Computed properties of Li2HfZnIn2 (I4mm)

This crystal was modelled from Mg2HfZn3 (P4/mmm) by replacing Mg by Li, then replacing 66.7% of the Zn by In in an ordered pattern.

We optimised the atoms and lattice with plane-wave r2SCAN in our DFT code, keeping the symmetry. For comparison we relaxed it with the hybrid HSE06 (our DFT code) and PBEsol (our DFT code).

Computing times, on virtual CPUs of a shared AMD EPYC server
Method | k-points | One run
r2SCAN (our DFT code) | 8×8×8 | 2.8 min on 1 CPU
PBEsol (our DFT code) | 8×8×8 | 84 s on 1 CPU
OFR2 (VASP) | 8×8×8 | not given
r2SCAN+SOC (our DFT code) | 8×8×8 | 1.7 min on 4 CPUs
HISS (our DFT code) | 8×8×8 | 83 s on 16 CPUs
HSE06 (our DFT code) | 8×8×8 | 80 s on 16 CPUs
One run is the wall time to compute the 12-atom cell from scratch, at fixed geometry with those k-points, plus any analysis of its bands, orbitals and charges, which differs between methods.

HSE06 tends to make a metal's bands too wide and its moments too large, so a GGA is often nearer to measurement. The density of states is a broadened average over interpolated bands, and can be 20% or more from the value at the Fermi level itself.

The crystal is tetragonal (I4mm). Its primitive cell in extended XYZ format, in Å:
12
Lattice="-3.2031 3.2031 0 -3.2031 -3.2031 0 3.2031 0 10.5142" pbc="T T T"
Li 0 0 3.716
Li -3.203 0 3.716
Li 0 0 6.875
Li -3.203 0 6.875
Zn -1.602 -1.602 5.29
Zn -1.602 1.602 8.58
In -1.602 1.602 5.291
In -1.602 -1.602 2.02
In -1.602 1.602 2.009
In -1.602 -1.602 8.403
Hf -3.203 0 10.413
Hf 0 0 10.413

Property | r2SCAN | HSE06 | PBEsol
Formation energy (eV/atom) | −0.255 | −0.243 | −0.236
Volume per atom (Å³) | 17.98 | 18.19 | 17.52
Bulk modulus (GPa) | n/a | n/a | 56
Density of states within 0.4 eV of E_F (states/eV per atom) | 0.34 | 0.29 | 0.36
Shear modulus (GPa) | n/a | n/a | 39
Debye temperature from elasticity (K) | n/a | n/a | 284

It has no band gap in r2SCAN, and the states at the Fermi level are mainly Hf d and In p. It has none in HISS or HSE06 either.

At 0 K, r2SCAN finds no imaginary vibration at the zone centre. Its r2SCAN energy of mixing from Li2HfZn3 and Li2HfIn3 in the P4/mmm structure is −4 meV/atom.